Crystal record: Sr2ZrPbO6 (Pm)

Sr2ZrPbO6 was modelled from SrTiO3 (P21/m) by replacing 50% of the Ti by Zr in an ordered pattern, then replacing Ti by Pb.

How was it computed?
The DFT code relaxed the cell in r2SCAN, with the DFT code's soft PAW datasets, plane waves to 500 eV, Gaussian smearing of 0.1 eV. A copy was also relaxed with the hybrid HSE06 and PBEsol.

Computing times, on virtual CPUs of a shared AMD EPYC server
Method | k-points | One run
r2SCAN | 6×9×4 | 2 min on 1 CPU
PBEsol | 6×9×4 | 91 s on 1 CPU
r2SCAN+rVV10 | 6×9×4 | 79 s on 1 CPU
r2SCANh | 3×4×2 | 1.9 min on 1 CPU
HSE06 | 6×9×4 | 79 s on 6 CPUs
One run is the wall time to compute the 10-atom cell from scratch, at fixed geometry with those k-points, plus any analysis of its bands, orbitals and charges, which differs between methods. Semilocal runs correct the energies, forces and stresses of r2SCANh for a coarse k-mesh, and a single run's time leaves them out.

Spin-orbit coupling is left out of the properties listed below, though the crystal holds Pb.

What does the calculation predict?
Property | Method and value
Band gap (eV) | r2SCAN gives 2.15, HSE06 gives 3.21, PBEsol gives 1.74
Formation energy (eV/atom) | r2SCAN gives −2.628, HSE06 gives −2.468, PBEsol gives −2.468
Volume per atom (Å³) | r2SCAN gives 19.05, HSE06 gives 19.00, PBEsol gives 18.82
Bulk modulus (GPa) | PBEsol gives 66

In r2SCAN the gap is indirect; the valence edge is mainly O p; the conduction edge is mainly O p and Pb s.

What is known of its stability?
At 0 K, r2SCAN finds no imaginary vibration at the zone centre.

Where are the atoms?
{"space_group": "Pm (No. 6)", "abc_angstrom": [6.158, 3.95, 8.329], "angles": [90, 109.93, 90], "sites": [["O", "1b", 0.1881, 0.5, 0.6358], ["O", "1a", 0.8284, 0, 0.38], ["O", "1b", 0.6103, 0.5, 0.1071], ["O", "1a", 0.4115, 0, 0.8904], ["O", "1b", 0.7403, 0.5, 0.7489], ["O", "1a", 0.2155, 0, 0.2204], ["Zr", "1b", 0.4817, 0.5, 0.8259], ["Pb", "1a", 0.5206, 0, 0.1808], ["Sr", "1b", 0.0485, 0.5, 0.3223], ["Sr", "1a", 0.9552, 0, 0.6886]]}